Relaxed structures: Ga

Films of Ga with (110) faces were cut to different thicknesses. Each has the bulk's composition, and bare surfaces. The in-plane lattice was held at the bulk's, and all atoms relaxed.

Ga (Cmcm), relaxed in PBEsol (GPAW):
{"group": "Cmcm", "cell": {"a": 2.713, "b": 8.068, "c": 3.317}, "sites": [["Ga", "4c", 0, 0.1327, 0.25]]}

The (110) surface of Ga (Cmcm), 7.9 Å film, relaxed in PBEsol (GPAW):
6
Lattice="3.3161 0 0 0 4.2567 0 0 0 18.9477" pbc="T T F"
Ga 2.487 0.477 7.053
Ga 0.829 2.606 7.053
Ga 0.829 1.296 9.474
Ga 2.487 3.425 9.474
Ga 2.487 2.115 11.894
Ga 0.829 4.244 11.894

The (110) surface of Ga (Cmcm), 10.5 Å film, relaxed in PBEsol (GPAW):
8
Lattice="3.3161 0 0 0 4.2567 0 0 0 21.5682" pbc="T T F"
Ga 2.487 0.447 7.026
Ga 0.829 2.576 7.028
Ga 0.829 1.302 9.517
Ga 2.487 3.43 9.516
Ga 0.829 0.343 12.053
Ga 2.487 2.472 12.051
Ga 2.487 1.197 14.54
Ga 0.829 3.326 14.542

The (110) surface of Ga (Cmcm), 13.1 Å film, relaxed in PBEsol (GPAW):
10
Lattice="3.3161 0 0 0 4.2567 0 0 0 24.1888" pbc="T T F"
Ga 2.487 0.296 7.077
Ga 0.829 2.425 7.072
Ga 0.829 1.15 9.511
Ga 2.487 3.278 9.522
Ga 0.829 0.348 12.086
Ga 2.487 2.477 12.103
Ga 2.487 1.675 14.678
Ga 0.829 3.804 14.667
Ga 2.487 0.4 17.117
Ga 0.829 2.529 17.112

The (110) surface of Ga (Cmcm), 15.7 Å film, relaxed in PBEsol (GPAW):
12
Lattice="3.3161 0 0 0 4.2567 0 0 0 26.8093" pbc="T T F"
Ga 0.829 2.412 7.046
Ga 2.487 0.281 7.189
Ga 0.829 1.211 9.499
Ga 2.487 3.318 9.67
Ga 0.829 0.184 11.941
Ga 2.487 2.3 12.221
Ga 0.829 3.833 14.589
Ga 2.487 1.693 14.868
Ga 0.829 2.816 17.14
Ga 2.487 0.666 17.31
Ga 0.829 1.596 19.621
Ga 2.487 3.722 19.764
